Relaxed structures: Ti3In

Films of Ti3In with (10-10) faces were cut to different thicknesses. Each has the bulk's composition, and bare surfaces. The in-plane lattice was held at the bulk's, and all atoms relaxed.

The (10-10) surface of Ti3In (P63/mmc), 5.1 Å film, relaxed in r2SCAN:
8
Lattice="5.9009 0 0 0 4.7699 0 0 0 16.37" pbc="T T F"
In 0 3.577 6.395
Ti 2.95 3.577 6.367
Ti 1.631 1.192 7.622
Ti 4.27 1.192 7.622
Ti 1.631 3.577 8.748
Ti 4.27 3.577 8.748
In 0 1.192 9.975
Ti 2.95 1.192 10.003

The (10-10) surface of Ti3In (P63/mmc), 5.1 Å film, relaxed in PBEsol:
8
Lattice="5.8365 0 0 0 4.7338 0 0 0 16.37" pbc="T T F"
In 0 3.55 6.404
Ti 2.918 3.55 6.391
Ti 1.606 1.183 7.624
Ti 4.23 1.183 7.624
Ti 1.606 3.55 8.746
Ti 4.23 3.55 8.746
In 0 1.183 9.966
Ti 2.918 1.183 9.979

The (10-10) surface of Ti3In (P63/mmc), 10.1 Å film, relaxed in r2SCAN:
16
Lattice="5.9009 0 0 0 4.7699 0 0 0 21.4251" pbc="T T F"
In 0 3.577 6.397
Ti 2.95 3.577 6.525
Ti 1.525 1.192 7.332
Ti 4.376 1.192 7.332
Ti 1.503 3.577 9.021
Ti 4.398 3.577 9.021
In 0 1.192 9.831
Ti 2.95 1.192 9.85
Ti 0 3.577 11.575
In 2.95 3.577 11.594
Ti 1.448 1.192 12.404
Ti 4.453 1.192 12.404
Ti 1.426 3.577 14.094
Ti 4.475 3.577 14.094
Ti 0 1.192 14.901
In 2.95 1.192 15.028

The (10-10) surface of Ti3In (P63/mmc), 10.1 Å film, relaxed in PBEsol:
16
Lattice="5.8365 0 0 0 4.7338 0 0 0 21.4251" pbc="T T F"
In 0 3.55 6.447
Ti 2.918 3.55 6.558
Ti 1.53 1.183 7.375
Ti 4.307 1.183 7.375
Ti 1.507 3.55 9.039
Ti 4.329 3.55 9.039
In 0 1.183 9.828
Ti 2.918 1.183 9.878
Ti 0 3.55 11.547
In 2.918 3.55 11.597
Ti 1.411 1.183 12.386
Ti 4.426 1.183 12.386
Ti 1.389 3.55 14.051
Ti 4.448 3.55 14.051
Ti 0 1.183 14.867
In 2.918 1.183 14.978

The (10-10) surface of Ti3In (P63/mmc), 15.2 Å film, relaxed in r2SCAN:
24
Lattice="5.9009 0 0 0 4.7699 0 0 0 26.4802" pbc="T T F"
In 0 3.577 6.37
Ti 2.95 3.577 6.481
Ti 1.533 1.192 7.305
Ti 4.368 1.192 7.305
Ti 1.511 3.577 8.993
Ti 4.39 3.577 8.993
In 0 1.192 9.808
Ti 2.95 1.192 9.837
Ti 0 3.577 11.541
In 2.95 3.577 11.557
Ti 1.459 1.192 12.384
Ti 4.442 1.192 12.384
Ti 1.459 3.577 14.096
Ti 4.442 3.577 14.096
Ti 0 1.192 14.94
In 2.95 1.192 14.923
Ti 2.95 3.577 16.643
In 0 3.577 16.673
Ti 1.511 1.192 17.487
Ti 4.39 1.192 17.487
Ti 1.533 3.577 19.175
Ti 4.368 3.577 19.175
Ti 2.95 1.192 19.999
In 0 1.192 20.11

The (10-10) surface of Ti3In (P63/mmc), 15.2 Å film, relaxed in PBEsol:
24
Lattice="5.8365 0 0 0 4.7338 0 0 0 26.4802" pbc="T T F"
In 0 3.55 6.442
Ti 2.918 3.55 6.544
Ti 1.532 1.183 7.377
Ti 4.305 1.183 7.377
Ti 1.509 3.55 9.029
Ti 4.328 3.55 9.029
In 0 1.183 9.838
Ti 2.918 1.183 9.879
Ti 0 3.55 11.552
In 2.918 3.55 11.583
Ti 1.428 1.183 12.394
Ti 4.409 1.183 12.394
Ti 1.428 3.55 14.087
Ti 4.409 3.55 14.087
Ti 0 1.183 14.928
In 2.918 1.183 14.897
In 0 3.55 16.642
Ti 2.918 3.55 16.601
Ti 1.509 1.183 17.451
Ti 4.328 1.183 17.451
Ti 1.532 3.55 19.103
Ti 4.305 3.55 19.103
Ti 2.918 1.183 19.936
In 0 1.183 20.038
